Relaxed structures: Ga3AlTeSe3

In Ga3AlTeSe3, one Te atom in 6 (next to 3 Al) was replaced by Br or Sb. All runs used one cell of 48 atoms, in which the atoms and the lattice relaxed.

Ga3AlTeSe3 (P3m1), relaxed in r2SCAN+D3(BJ)-ATM:
{"group": "P3m1", "cell": {"a": 3.839, "c": 32.957}, "sites": [["Al", "1a", 0, 0, 0.2798], ["Al", "1b", "1/3", "2/3", 0.9594], ["Ga", "1a", 0, 0, 0.2044], ["Ga", "1b", "1/3", "2/3", 0.0347], ["Ga", "1b", "1/3", "2/3", 0.4622], ["Ga", "1b", "1/3", "2/3", 0.5358], ["Ga", "1c", "2/3", "1/3", 0.7173], ["Ga", "1c", "2/3", "1/3", 0.7912], ["Se", "1a", 0, 0, 0.0689], ["Se", "1a", 0, 0, 0.9263], ["Se", "1b", "1/3", "2/3", 0.1702], ["Se", "1b", "1/3", "2/3", 0.6833], ["Se", "1b", "1/3", "2/3", 0.825], ["Se", "1c", "2/3", "1/3", 0.4282], ["Te", "1b", "1/3", "2/3", 0.3214], ["Te", "1c", "2/3", "1/3", 0.577]]}

Br substituting for Te (next to 3 Al) in Ga3AlTeSe3 (P3m1), 1 in 6, spin-polarized, relaxed in r2SCAN+D3(BJ):
{"group": "P31m", "cell": {"a": 6.613, "c": 32.715}, "sites": [["Al", "1a", 0, 0, 0.0403], ["Al", "2b", "1/3", "2/3", 0.0404], ["Al", "3c", 0, 0.3509, 0.7198], ["Br", "1a", 0, 0, 0.6838], ["Ga", "1a", 0, 0, 0.4644], ["Ga", "1a", 0, 0, 0.5385], ["Ga", "1a", 0, 0, 0.9644], ["Ga", "2b", "1/3", "2/3", 0.4648], ["Ga", "2b", "1/3", "2/3", 0.5389], ["Ga", "2b", "1/3", "2/3", 0.9645], ["Ga", "3c", 0, 0.333, 0.795], ["Ga", "3c", 0, 0.6667, 0.2836], ["Ga", "3c", 0, 0.6667, 0.2092], ["Se", "1a", 0, 0, 0.1748], ["Se", "1a", 0, 0, 0.318], ["Se", "1a", 0, 0, 0.8294], ["Se", "2b", "1/3", "2/3", 0.1748], ["Se", "2b", "1/3", "2/3", 0.318], ["Se", "2b", "1/3", "2/3", 0.8293], ["Se", "3c", 0, 0.3333, 0.0738], ["Se", "3c", 0, 0.3334, 0.9296], ["Se", "3c", 0, 0.6679, 0.5736], ["Te", "2b", "1/3", "2/3", 0.6739], ["Te", "3c", 0, 0.6661, 0.4228]]}

Br substituting for Te (next to 3 Al) in Ga3AlTeSe3 (P3m1), 1 in 6, spin-polarized, relaxed in rVV10:
{"group": "P31m", "cell": {"a": 6.778, "c": 32.529}, "sites": [["Al", "1a", 0, 0, 0.0411], ["Al", "2b", "1/3", "2/3", 0.0412], ["Al", "3c", 0, 0.3485, 0.7189], ["Br", "1a", 0, 0, 0.6815], ["Ga", "1a", 0, 0, 0.4639], ["Ga", "1a", 0, 0, 0.54], ["Ga", "1a", 0, 0, 0.9638], ["Ga", "2b", "1/3", "2/3", 0.4642], ["Ga", "2b", "1/3", "2/3", 0.5404], ["Ga", "2b", "1/3", "2/3", 0.9638], ["Ga", "3c", 0, 0.3332, 0.796], ["Ga", "3c", 0, 0.6667, 0.284], ["Ga", "3c", 0, 0.6667, 0.2077], ["Se", "1a", 0, 0, 0.1724], ["Se", "1a", 0, 0, 0.3194], ["Se", "1a", 0, 0, 0.831], ["Se", "2b", "1/3", "2/3", 0.1724], ["Se", "2b", "1/3", "2/3", 0.3194], ["Se", "2b", "1/3", "2/3", 0.831], ["Se", "3c", 0, 0.3333, 0.0749], ["Se", "3c", 0, 0.3335, 0.928], ["Se", "3c", 0, 0.668, 0.5762], ["Te", "2b", "1/3", "2/3", 0.673], ["Te", "3c", 0, 0.6662, 0.4214]]}

Br substituting for Te (next to 3 Al) in Ga3AlTeSe3 (P3m1), 1 in 6, spin-polarized, relaxed in r2SCAN+D3(BJ)-ATM:
{"group": "P31m", "cell": {"a": 6.62, "c": 32.888}, "sites": [["Al", "1a", 0, 0, 0.0401], ["Al", "2b", "1/3", "2/3", 0.0401], ["Al", "3c", 0, 0.3514, 0.7201], ["Br", "1a", 0, 0, 0.6844], ["Ga", "1a", 0, 0, 0.4646], ["Ga", "1a", 0, 0, 0.5384], ["Ga", "1a", 0, 0, 0.9645], ["Ga", "2b", "1/3", "2/3", 0.465], ["Ga", "2b", "1/3", "2/3", 0.5388], ["Ga", "2b", "1/3", "2/3", 0.9645], ["Ga", "3c", 0, 0.3332, 0.7949], ["Ga", "3c", 0, 0.6667, 0.2833], ["Ga", "3c", 0, 0.6667, 0.2093], ["Se", "1a", 0, 0, 0.1751], ["Se", "1a", 0, 0, 0.3176], ["Se", "1a", 0, 0, 0.829], ["Se", "2b", "1/3", "2/3", 0.1751], ["Se", "2b", "1/3", "2/3", 0.3175], ["Se", "2b", "1/3", "2/3", 0.829], ["Se", "3c", 0, 0.3333, 0.0733], ["Se", "3c", 0, 0.3334, 0.9299], ["Se", "3c", 0, 0.6678, 0.5733], ["Te", "2b", "1/3", "2/3", 0.6743], ["Te", "3c", 0, 0.6661, 0.4233]]}

Sb substituting for Te (next to 3 Al) in Ga3AlTeSe3 (P3m1), 1 in 6, relaxed in r2SCAN+D3(BJ):
{"group": "P31m", "cell": {"a": 6.615, "c": 32.884}, "sites": [["Al", "1a", 0, 0, 0.0408], ["Al", "2b", "1/3", "2/3", 0.0408], ["Al", "3c", 0, 0.3113, 0.7212], ["Ga", "1a", 0, 0, 0.4638], ["Ga", "1a", 0, 0, 0.5375], ["Ga", "1a", 0, 0, 0.9653], ["Ga", "2b", "1/3", "2/3", 0.4635], ["Ga", "2b", "1/3", "2/3", 0.5371], ["Ga", "2b", "1/3", "2/3", 0.9653], ["Ga", "3c", 0, 0.3293, 0.7967], ["Ga", "3c", 0, 0.6666, 0.2828], ["Ga", "3c", 0, 0.6666, 0.2088], ["Sb", "1a", 0, 0, 0.671], ["Se", "1a", 0, 0, 0.1747], ["Se", "1a", 0, 0, 0.317], ["Se", "1a", 0, 0, 0.8328], ["Se", "2b", "1/3", "2/3", 0.1746], ["Se", "2b", "1/3", "2/3", 0.317], ["Se", "2b", "1/3", "2/3", 0.8305], ["Se", "3c", 0, 0.3333, 0.0742], ["Se", "3c", 0, 0.3336, 0.9309], ["Se", "3c", 0, 0.6658, 0.5714], ["Te", "2b", "1/3", "2/3", 0.6802], ["Te", "3c", 0, 0.6671, 0.422]]}

Sb substituting for Te (next to 3 Al) in Ga3AlTeSe3 (P3m1), 1 in 6, relaxed in rVV10:
{"group": "P31m", "cell": {"a": 6.804, "c": 32.413}, "sites": [["Al", "1a", 0, 0, 0.041], ["Al", "2b", "1/3", "2/3", 0.041], ["Al", "3c", 0, 0.3172, 0.7186], ["Ga", "1a", 0, 0, 0.4644], ["Ga", "1a", 0, 0, 0.5407], ["Ga", "1a", 0, 0, 0.9633], ["Ga", "2b", "1/3", "2/3", 0.4642], ["Ga", "2b", "1/3", "2/3", 0.5405], ["Ga", "2b", "1/3", "2/3", 0.9634], ["Ga", "3c", 0, 0.3316, 0.7964], ["Ga", "3c", 0, 0.6667, 0.2837], ["Ga", "3c", 0, 0.6667, 0.2071], ["Sb", "1a", 0, 0, 0.672], ["Se", "1a", 0, 0, 0.1719], ["Se", "1a", 0, 0, 0.3189], ["Se", "1a", 0, 0, 0.8329], ["Se", "2b", "1/3", "2/3", 0.1719], ["Se", "2b", "1/3", "2/3", 0.3189], ["Se", "2b", "1/3", "2/3", 0.8318], ["Se", "3c", 0, 0.3333, 0.0748], ["Se", "3c", 0, 0.3335, 0.928], ["Se", "3c", 0, 0.6665, 0.5758], ["Te", "2b", "1/3", "2/3", 0.6793], ["Te", "3c", 0, 0.6669, 0.4216]]}

Sb substituting for Te (next to 3 Al) in Ga3AlTeSe3 (P3m1), 1 in 6, relaxed in r2SCAN+D3(BJ)-ATM:
{"group": "P31m", "cell": {"a": 6.623, "c": 33.052}, "sites": [["Al", "1a", 0, 0, 0.0406], ["Al", "2b", "1/3", "2/3", 0.0407], ["Al", "3c", 0, 0.3113, 0.7216], ["Ga", "1a", 0, 0, 0.4638], ["Ga", "1a", 0, 0, 0.5372], ["Ga", "1a", 0, 0, 0.9654], ["Ga", "2b", "1/3", "2/3", 0.4635], ["Ga", "2b", "1/3", "2/3", 0.5368], ["Ga", "2b", "1/3", "2/3", 0.9655], ["Ga", "3c", 0, 0.3293, 0.7967], ["Ga", "3c", 0, 0.6667, 0.2825], ["Ga", "3c", 0, 0.6667, 0.2088], ["Sb", "1a", 0, 0, 0.6716], ["Se", "1a", 0, 0, 0.1749], ["Se", "1a", 0, 0, 0.3165], ["Se", "1a", 0, 0, 0.8326], ["Se", "2b", "1/3", "2/3", 0.1749], ["Se", "2b", "1/3", "2/3", 0.3165], ["Se", "2b", "1/3", "2/3", 0.8304], ["Se", "3c", 0, 0.3333, 0.0738], ["Se", "3c", 0, 0.3335, 0.9313], ["Se", "3c", 0, 0.6658, 0.571], ["Te", "2b", "1/3", "2/3", 0.6808], ["Te", "3c", 0, 0.6671, 0.4223]]}
